Relaxed structures: In2AlP3

One point defect at a time was put into In2AlP3: Al vacancy; P vacancy (next to 3 Al and 1 In); In vacancy (site 1 of 2). The perfect cell has 24 atoms. Its lattice was held, and the atoms relaxed.

A neutral Al vacancy in In2AlP3 (P3m1), 24-atom cell, spin-polarized, relaxed in PBE (VASP):
{"group": "P3m1", "cell": {"a": 8.204, "c": 10.076}, "sites": [["Al", "3d", 0.3285, 0.1642, 0.0082], ["In", "1a", 0, 0, 0.6711], ["In", "1c", "2/3", "1/3", 0.3221], ["In", "3d", 0.1758, 0.3517, 0.3253], ["In", "3d", 0.5013, 0.0026, 0.6776], ["P", "1a", 0, 0, 0.93], ["P", "1b", "1/3", "2/3", 0.2023], ["P", "1c", "2/3", "1/3", 0.5767], ["P", "3d", 0.1683, 0.3366, 0.5826], ["P", "3d", 0.3279, 0.164, 0.242], ["P", "3d", 0.5174, 0.0348, 0.9303]]}

A neutral P vacancy (next to 3 Al and 1 In) in In2AlP3 (P3m1), 24-atom cell, spin-polarized, relaxed in PBE (VASP):
{"group": "P3m1", "cell": {"a": 8.204, "c": 10.076}, "sites": [["Al", "1b", "1/3", "2/3", 0.0062], ["Al", "3d", 0.3564, 0.1782, 0.9924], ["In", "1a", 0, 0, 0.7478], ["In", "1c", "2/3", "1/3", 0.3203], ["In", "3d", 0.0071, 0.5036, 0.6611], ["In", "3d", 0.1642, 0.3284, 0.3324], ["P", "1b", "1/3", "2/3", 0.2436], ["P", "1c", "2/3", "1/3", 0.5775], ["P", "3d", 0.0045, 0.5023, 0.9222], ["P", "3d", 0.1548, 0.3095, 0.5895], ["P", "3d", 0.329, 0.1645, 0.227]]}

A neutral In vacancy (site 1 of 2) in In2AlP3 (P3m1), 24-atom cell, relaxed in PBE (VASP):
{"group": "P3m1", "cell": {"a": 8.204, "c": 10.076}, "sites": [["Al", "1a", 0, 0, 0.9985], ["Al", "3d", 0.0028, 0.5014, 0.0073], ["In", "1c", "2/3", "1/3", 0.6772], ["In", "3d", 0.1718, 0.3435, 0.6699], ["In", "3d", 0.3411, 0.1705, 0.3219], ["P", "1a", 0, 0, 0.2359], ["P", "1b", "1/3", "2/3", 0.5608], ["P", "1c", "2/3", "1/3", 0.9367], ["P", "3d", 0.0314, 0.5157, 0.2443], ["P", "3d", 0.1675, 0.335, 0.9305], ["P", "3d", 0.3327, 0.1663, 0.5807]]}
